Relaxed structures: Ba2SrAlO

In Ba2SrAlO, a fraction x of the Al atoms was replaced by Ga. Every composition used one cell of 10 atoms with 2 of these sites, and the atoms and the lattice relaxed.

Ba2SrAlO (P4/mmm), relaxed in vdW-DF3-opt1 (Quantum ESPRESSO):
{"group": "P4/mmm", "cell": {"a": 5.483, "c": 4.989}, "sites": [["Al", "1c", 0.5, 0.5, 0], ["Ba", "2e", 0, 0.5, 0.5], ["O", "1b", 0, 0, 0.5], ["Sr", "1a", 0, 0, 0]]}

Ba2SrAlO (P4/mmm), relaxed in LDA (Quantum ESPRESSO):
{"group": "P4/mmm", "cell": {"a": 5.406, "c": 4.925}, "sites": [["Al", "1c", 0.5, 0.5, 0], ["Ba", "2e", 0, 0.5, 0.5], ["O", "1b", 0, 0, 0.5], ["Sr", "1a", 0, 0, 0]]}

Ba2SrAlO (P4/mmm), relaxed in HSE06 (our DFT code):
{"group": "P4/mmm", "cell": {"a": 5.581, "c": 5.003}, "sites": [["Al", "1c", 0.5, 0.5, 0], ["Ba", "2e", 0, 0.5, 0.5], ["O", "1b", 0, 0, 0.5], ["Sr", "1a", 0, 0, 0]]}

Ba2SrAlO (P4/mmm), relaxed in HISS (our DFT code):
{"group": "P4/mmm", "cell": {"a": 5.574, "c": 4.994}, "sites": [["Al", "1c", 0.5, 0.5, 0], ["Ba", "2e", 0, 0.5, 0.5], ["O", "1b", 0, 0, 0.5], ["Sr", "1a", 0, 0, 0]]}

Ba4Sr2AlGaO2 (I4/mmm), unstable to distortion according to a learned potential, relaxed in PBEsol (our DFT code):
{"group": "I4/mmm", "cell": {"a": 7.679, "c": 9.972}, "sites": [["Al", "2b", 0, 0, 0.5], ["Ba", "8f", 0.25, 0.25, 0.25], ["Ga", "2a", 0, 0, 0], ["O", "4d", 0, 0.5, 0.25], ["Sr", "4c", 0, 0.5, 0]]}

Ba4Sr2AlGaO2 (I4/mmm), unstable to distortion according to a learned potential, relaxed in vdW-DF3-opt1 (Quantum ESPRESSO):
{"group": "I4/mmm", "cell": {"a": 7.73, "c": 9.936}, "sites": [["Al", "2b", 0, 0, 0.5], ["Ba", "8f", 0.25, 0.25, 0.25], ["Ga", "2a", 0, 0, 0], ["O", "4d", 0, 0.5, 0.25], ["Sr", "4c", 0, 0.5, 0]]}

Ba4Sr2AlGaO2 (I4/mmm), unstable to distortion according to a learned potential, relaxed in LDA (Quantum ESPRESSO):
{"group": "I4/mmm", "cell": {"a": 7.619, "c": 9.813}, "sites": [["Al", "2b", 0, 0, 0.5], ["Ba", "8f", 0.25, 0.25, 0.25], ["Ga", "2a", 0, 0, 0], ["O", "4d", 0, 0.5, 0.25], ["Sr", "4c", 0, 0.5, 0]]}

Ba4Sr2AlGaO2 (I4/mmm), unstable to distortion according to a learned potential, relaxed in HSE06 (our DFT code):
{"group": "I4/mmm", "cell": {"a": 7.869, "c": 9.98}, "sites": [["Al", "2b", 0, 0, 0.5], ["Ba", "8f", 0.25, 0.25, 0.25], ["Ga", "2a", 0, 0, 0], ["O", "4d", 0, 0.5, 0.25], ["Sr", "4c", 0, 0.5, 0]]}

Ba4Sr2AlGaO2 (I4/mmm), unstable to distortion according to a learned potential, relaxed in HISS (our DFT code):
{"group": "I4/mmm", "cell": {"a": 7.856, "c": 9.962}, "sites": [["Al", "2b", 0, 0, 0.5], ["Ba", "8f", 0.25, 0.25, 0.25], ["Ga", "2a", 0, 0, 0], ["O", "4d", 0, 0.5, 0.25], ["Sr", "4c", 0, 0.5, 0]]}

Ba2SrGaO (P4/mmm), relaxed in vdW-DF3-opt1 (Quantum ESPRESSO):
{"group": "P4/mmm", "cell": {"a": 5.448, "c": 4.947}, "sites": [["Ba", "2e", 0, 0.5, 0.5], ["Ga", "1c", 0.5, 0.5, 0], ["O", "1b", 0, 0, 0.5], ["Sr", "1a", 0, 0, 0]]}

Ba2SrGaO (P4/mmm), relaxed in HISS (our DFT code):
{"group": "P4/mmm", "cell": {"a": 5.535, "c": 4.966}, "sites": [["Ba", "2e", 0, 0.5, 0.5], ["Ga", "1c", 0.5, 0.5, 0], ["O", "1b", 0, 0, 0.5], ["Sr", "1a", 0, 0, 0]]}
